Trigonal LaCuSeTe from first principles

This crystal was derived from LaAgSeTe (R-3m) by replacing Ag by Cu.

Method
We optimised the atoms and lattice with plane-wave r2SCAN, keeping the symmetry. For comparison we relaxed it with the hybrid HSE06, PBEsol and the machine-learned potential SevenNet-l3i5.

Computing times, on virtual CPUs of a shared AMD EPYC server
Method | k-points | One run
r2SCAN | 9×9×9 | 2.6 min on 1 CPU
PBEsol | 9×9×9 | 86 s on 1 CPU
r2SCANh | 4×4×4 | 50 s on 4 CPUs
HSE06 | 9×9×9 | 73 s on 16 CPUs
SevenNet-l3i5 | n/a | under 1 s on 1 CPU
One run is the wall time to compute the 8-atom cell from scratch, at fixed geometry with those k-points, plus any analysis of its bands, orbitals and charges, which differs between methods. Semilocal runs correct the energies, forces and stresses of r2SCANh for a coarse k-mesh, and a single run's time leaves them out.

Spin-orbit coupling is left out of the properties listed below, though the crystal holds Te.

Structure
Trigonal, R-3m (No. 166, hexagonal axes), with a = 4.634 Å, c = 35.481 Å
Se 6c (0, 0, 0.3026)
Cu 6c (0, 0, 0.1980)
Te 6c (0, 0, 0.1214)
La 6c (0, 0, 0.3940)

La has 4 Se at 2.88 to 3.24 and 3 Te at 3.43 Å; Cu has 4 Te at 2.72 Å.

Properties
Property | Method and value
Band gap (eV) | r2SCAN gives 0.85, HSE06 gives 1.54, PBEsol gives 0.47
Formation energy (eV/atom) | r2SCAN gives −1.287, HSE06 gives −1.348, PBEsol gives −1.077, SevenNet-l3i5 gives −1.147
Volume per atom (Å³) | r2SCAN gives 27.50, HSE06 gives 27.63, PBEsol gives 26.08, SevenNet-l3i5 gives 27.50
Bulk modulus (GPa) | SevenNet-l3i5 gives 50
Harmonic-mean electron mass (m_e) | r2SCAN gives 0.275, HSE06 gives 0.335, PBEsol gives 0.287
Harmonic-mean hole mass (m_e) | r2SCAN gives 0.73, HSE06 gives 0.47, PBEsol gives 0.37
Highest TO phonon at Γ (cm⁻¹) | r2SCAN gives 184, PBEsol gives 187, SevenNet-l3i5 gives 174

In r2SCAN the gap is nearly direct; the valence edge is mainly Te p and Cu d; the conduction edge is mainly Cu s.

Stability
At 0 K, r2SCAN finds no imaginary vibration at the zone centre.